Trigonal La2S2Se from first principles

La2S2Se was modelled from Bi2S2Se (R-3m) by replacing Bi by La.

Method
We optimised the atoms and lattice with plane-wave rev-vdW-DF2 in VASP, keeping the symmetry. We then ran the hybrid HSE06+D3(BJ) (VASP) on the result. For comparison we relaxed it with the machine-learned potential PET-OMat-S+D3(BJ).

Computing times, on virtual CPUs of a shared AMD EPYC server
Method | k-points | One run
rev-vdW-DF2 (VASP) | 8×8×8 | 2.8 min on 1 CPU
r2SCAN+D3(BJ) (VASP) | 8×8×8 | 5.8 min on 4 CPUs
rMS-RPBEl (VASP) | 8×8×8 | 5.5 min on 1 CPU
CAM-B3LYP (VASP) | 4×4×4 | 3.1 min on 16 CPUs
HSE06+D3(BJ) (VASP) | 4×4×4 | 3.1 min on 16 CPUs
HSE06+BSE (VASP) | 7×7×7 | 66 min on 16 CPUs
PET-OMat-S+D3(BJ) | n/a | under 1 s on 1 CPU
One run is the wall time to compute the 5-atom cell from scratch, at fixed geometry with those k-points, plus any analysis of its bands, orbitals and charges, which differs between methods. The time of a method with +BSE in its name includes its semilocal bands and screening, but not the run whose gap it borrows.

The formation energy's elemental references include the S8 molecule.

Structure
The crystal is trigonal (R-3m). Its primitive cell in fractional coordinates:
a, b, c = 4.366, 4.366, 9.543 Å; α, β, γ = 103.22°, 103.22°, 60°
S 0.2218 0.2218 0.6653
S 0.7782 0.7782 0.3347
Se 0 0 0
La 0.4036 0.4036 0.2108
La 0.5964 0.5964 0.7892

La has 3 S at 2.77 and 3 Se at 3.18 Å.

Properties
Property | rev-vdW-DF2 | HSE06+D3(BJ) | PET-OMat-S+D3(BJ)
Band gap (eV) | 2.34 | 3.32 | n/a
Formation energy (eV/atom) | −2.119 | n/a | −2.098
Volume per atom (Å³) | 30.38 | n/a | 29.54
Bulk modulus (GPa) | 29 | n/a | 47
Harmonic-mean hole mass (m_e) | 0.99 | n/a | n/a
Shear modulus (GPa) | 9 | n/a | 32

In rev-vdW-DF2 the gap is indirect; the valence edge is mainly S p and Se p. CAM-B3LYP typically makes a semiconductor's gap 2.5 eV too wide. The hybrid CAM-B3LYP in the program VASP disagrees on the band gap, giving 6.13 eV.

Stability
At 0 K, rev-vdW-DF2 finds no imaginary vibration at the zone centre.